Relaxed structures: Y8GeAs4S3

One point defect at a time was put into Y8GeAs4S3: S vacancy; B interstitial. The perfect cell has 32 atoms. Its lattice was held, and the atoms relaxed.

A neutral S vacancy in Y8GeAs4S3 (R-3m), 32-atom cell, relaxed in r2SCAN:
{"group": "C2/m", "cell": {"a": 14.047, "b": 8.11, "c": 14.027, "beta": 109.5}, "sites": [["As", "4i", 0.2495, 0, 0.7494], ["As", "4i", 0.2499, 0.5, 0.7496], ["As", "8j", 0.0001, 0.2497, 0.2507], ["Ge", "2a", 0, 0, 0], ["Ge", "2d", 0, 0.5, 0.5], ["S", "2b", 0, 0.5, 0], ["S", "4e", 0.25, 0.25, 0], ["S", "4f", 0.25, 0.25, 0.5], ["Y", "4i", 0.1237, 0, 0.8752], ["Y", "4i", 0.1242, 0.5, 0.8748], ["Y", "4i", 0.1243, 0.5, 0.3761], ["Y", "4i", 0.1266, 0, 0.3727], ["Y", "8j", 0.1237, 0.2495, 0.1235], ["Y", "8j", 0.1258, 0.2536, 0.6255]]}

A neutral S vacancy in Y8GeAs4S3 (R-3m), 32-atom cell, relaxed in PBEsol:
{"group": "C2/m", "cell": {"a": 13.871, "b": 8.008, "c": 13.837, "beta": 109.52}, "sites": [["As", "4i", 0.2496, 0, 0.7495], ["As", "4i", 0.25, 0.5, 0.7496], ["As", "8j", 0, 0.2499, 0.7493], ["Ge", "2a", 0, 0, 0], ["Ge", "2d", 0, 0.5, 0.5], ["S", "2b", 0, 0.5, 0], ["S", "4e", 0.25, 0.25, 0], ["S", "4f", 0.25, 0.25, 0.5], ["Y", "4i", 0.1248, 0.5, 0.8763], ["Y", "4i", 0.1249, 0, 0.8756], ["Y", "4i", 0.1255, 0.5, 0.3767], ["Y", "4i", 0.1269, 0, 0.3736], ["Y", "8j", 0.1239, 0.2511, 0.123], ["Y", "8j", 0.1263, 0.2526, 0.6252]]}

A neutral B interstitial in Y8GeAs4S3 (R-3m), 32-atom cell, relaxed in r2SCAN:
33
Lattice="4.0551 7.0237 0 8.1102 0 0 -4.0551 2.3412 -13.2226" pbc="T T T"
S -0.052 2.384 -13.19
Ge 3.997 2.375 -13.192
S 1.965 5.877 -13.19
S 6.02 5.889 -13.185
Y 1.937 8.247 -11.564
Y -0.113 4.748 -11.518
Y 3.977 4.692 -11.548
Y 6.035 8.257 -11.548
As 4.034 7.036 -9.962
As 5.962 3.531 -9.876
As 8.034 7.119 -9.876
As 1.849 3.615 -9.828
Y 6.039 5.879 -8.253
Y -0.214 2.223 -8.239
Y 2.023 6.097 -8.239
Y 3.792 2.493 -8.124
B 1.598 3.76 -7.734
Ge 0.02 4.671 -6.701
S 5.99 1.224 -6.504
S 4.2 4.807 -6.489
S 6.047 8.007 -6.489
Y 2.04 3.505 -5.112
Y 6.102 3.528 -4.913
Y 4.057 7.023 -4.86
Y 8.106 6.999 -4.913
As 4.028 2.357 -3.291
As 8.117 2.374 -3.28
As 10.113 5.83 -3.28
As 6.079 5.855 -3.244
Y 1.985 1.191 -1.609
Y 6.062 1.182 -1.626
Y 4.016 4.709 -1.609
Y 8.087 4.696 -1.63

A neutral B interstitial in Y8GeAs4S3 (R-3m), 32-atom cell, relaxed in PBEsol:
33
Lattice="4.0042 6.9354 0 8.0083 0 0 -4.0042 2.3118 -13.0419" pbc="T T T"
Ge 3.952 2.342 -13.014
S -0.046 2.354 -13.008
S 1.942 5.798 -13.008
S 5.944 5.815 -13.002
Y 3.938 4.638 -11.401
Y -0.104 4.684 -11.382
Y 1.934 8.131 -11.419
Y 5.961 8.142 -11.401
As 3.99 6.944 -9.839
As 5.904 3.481 -9.741
As 1.841 3.561 -9.671
As 7.946 7.018 -9.741
Y -0.217 2.164 -8.115
Y 5.942 5.816 -8.14
Y 2.022 6.042 -8.115
Y 3.791 2.435 -8.006
B 1.581 3.711 -7.611
Ge 0.015 4.615 -6.606
S 5.904 1.215 -6.406
S 4.116 4.741 -6.422
S 5.96 7.936 -6.422
Y 2.017 3.459 -5.022
Y 6.003 3.49 -4.85
Y 7.988 6.927 -4.85
Y 3.991 6.943 -4.82
As 3.974 2.329 -3.243
As 8.008 2.35 -3.234
As 5.99 5.789 -3.202
As 9.977 5.761 -3.234
Y 1.969 1.186 -1.581
Y 5.975 1.174 -1.597
Y 3.962 4.638 -1.581
Y 7.978 4.641 -1.588
